Sc5IrPt4 (P4/mmm)

The starting structure is a calculated one from the Alexandria database (agm003639080).

The geometry is from r2SCAN (our DFT code, 500 eV cutoff) under symmetry constraints. Single-point runs followed with the hybrid HSE06 (our DFT code). Values from PBEsol (our DFT code) and the machine-learned potential PET-OMat-S follow a separate relaxation.

Computing times, on virtual CPUs of a shared AMD EPYC server
Method | k-points | One run
r2SCAN (our DFT code) | 9×9×2 | 56 s on 1 CPU
r2SCAN (VASP) | 9×9×2 | not given
PBEsol (our DFT code) | 9×9×2 | 36 s on 1 CPU
r2SCAN+SOC (our DFT code) | 9×9×2 | 60 s on 2 CPUs
HSE06 (our DFT code) | 9×9×2 | 38 s on 6 CPUs
PET-OMat-S | n/a | under 1 s on 1 CPU
One run is the wall time to compute the 10-atom cell from scratch, at fixed geometry with those k-points, plus any analysis of its bands, orbitals and charges, which differs between methods.

HSE06 tends to make a metal's bands too wide and its moments too large, so a GGA is often nearer to measurement. The density of states is a broadened average over interpolated bands, and can be 20% or more from the value at the Fermi level itself.

The crystal is tetragonal (P4/mmm). Its primitive cell in extended XYZ format, in Å:
10
Lattice="3.2938 0 0 0 3.2938 0 0 0 16.1045" pbc="T T T"
Sc 0 0 0
Sc 0 0 3.243
Sc 0 0 12.861
Sc 0 0 6.463
Sc 0 0 9.641
Ir 1.647 1.647 8.052
Pt 1.647 1.647 1.622
Pt 1.647 1.647 14.483
Pt 1.647 1.647 4.85
Pt 1.647 1.647 11.254

At 0 K, PBEsol finds it unstable against strain.

Property | Method and value
Formation energy (eV/atom) | r2SCAN gives −1.286, PBEsol gives −1.167, PET-OMat-S gives −1.168
Volume per atom (Å³) | r2SCAN gives 17.47, PBEsol gives 17.09, PET-OMat-S gives 17.82
Density of states at E_F (states/eV per atom) | r2SCAN gives 0.52, HSE06 gives 0.42, PBEsol gives 0.58
Highest phonon at Γ (cm⁻¹) | PBEsol gives 287, PET-OMat-S gives 286

It has no band gap in r2SCAN. It has none in HSE06 either.